CaZn3Cr4O12 (Im-3)

The starting structure is that of CaCu3Mn4O12 (Im-3), with Mn replaced by Cr, and Cu replaced by Zn.

Method
VASP relaxed the atoms and the lattice in PBE+U, with PBE PAW potentials (O, Ca_pv, Cr_pv, Zn), a 520 eV cutoff, Gaussian smearing of 0.05 eV, U = 3.7 eV on Cr d and 4×4×4 k-points along the computed cell's own vectors. r2SCAN was run once at that geometry, with no U, from the same starting spins. Its potential for Cr has the 3p shell in the core. The spins are collinear and spin–orbit coupling is left out, so no moment has an orbital part. An atom's moment is the part within a sphere round it, so the atoms' moments needn't add up to the cell's. In a test, such moments on V to Ni lay typically 0.2 to 0.4 μB from measured ordered moments. In a test, a search of spin orders like the one below ended with antiparallel spins for three in four known antiferromagnets, and with parallel ones for seven in eight ferromagnets.

Computing times, on virtual CPUs of a shared server
Method | k-points | Work | Runs | Total CPU time
PBE+U (VASP) | 4×4×4 | 1 cell of 20 atoms, relaxed | 5 | 5.9 h
r2SCAN (VASP) | 4×4×4 | 1 cell of 20 atoms, fixed geometry | 1 | 23 min
A total includes any relaxation, mostly from another method's geometry, and further runs for band edges, spin states, other properties or references, whose cells and meshes can differ.

In a metal, r2SCAN tends to overstate moments. The PBE+U formation energy is against the pure elements, each relaxed by the same method but with no U on Cr. It includes the fitted corrections of Wang et al. (2021) that the Materials Project uses: −0.687 eV for each O and −1.999 eV for each Cr. In a test on known compounds, such values lay typically 0.05 eV per atom from measured enthalpies, and over 0.18 in one case of ten. It doesn't show whether the crystal is stable against other compounds.

Results
Net spin moment of the 20-atom cell: PBE+U gives 8.00 μB, r2SCAN gives 8.00 μB
Formation energy: PBE+U gives −2.035 eV/atom
Volume: PBE+U gives 10.17 Å³ per atom

In PBE+U the state given has parallel spins, and no gap or one of under 0.1 eV. Its spins started with sizes of 4 μB on Cr. The crystal was first relaxed from a start with parallel spins, and two other patterns of signs were then tried at that geometry. The first state is the one given. The nearest other had antiparallel spins that cancel, and lay 40 meV per atom of Cr above it. An order that wasn't tried may lie lower. The relaxation kept the symmetry of the atoms and their starting spins. Any distortions of under 0.02 Å were then averaged out.

Structure
The crystal is cubic (Im-3). Its 20-atom cell in extended XYZ format, in Å:
20
Lattice="-3.705 3.705 3.705 3.705 -3.705 3.705 3.705 3.705 -3.705" pbc="T T T"
O 5.196 0 1.378
O 2.214 0 1.378
O 1.491 3.705 2.327
O 1.378 2.214 0
O 0 1.378 5.196
O 3.705 2.327 -1.491
O 2.327 -1.491 3.705
O 0 1.378 2.214
O -1.491 3.705 2.327
O 1.378 5.196 0
O 2.327 1.491 3.705
O 3.705 2.327 1.491
Ca 0 0 0
Cr 1.852 1.852 1.852
Cr 1.852 -1.852 1.852
Cr 1.852 1.852 -1.852
Cr -1.852 1.852 1.852
Zn 0 0 3.705
Zn 0 3.705 0
Zn 3.705 0 0

Spin moments in μB, in the same order of atoms:
PBE+U: −0.09 −0.09 −0.09 −0.09 −0.09 −0.09 −0.09 −0.09 −0.09 −0.09 −0.09 −0.09 0.00 2.27 2.27 2.27 2.27 0.00 0.00 0.00
r2SCAN: −0.08 −0.08 −0.08 −0.08 −0.08 −0.08 −0.08 −0.08 −0.08 −0.08 −0.08 −0.08 0.00 2.20 2.20 2.20 2.20 0.00 0.00 0.00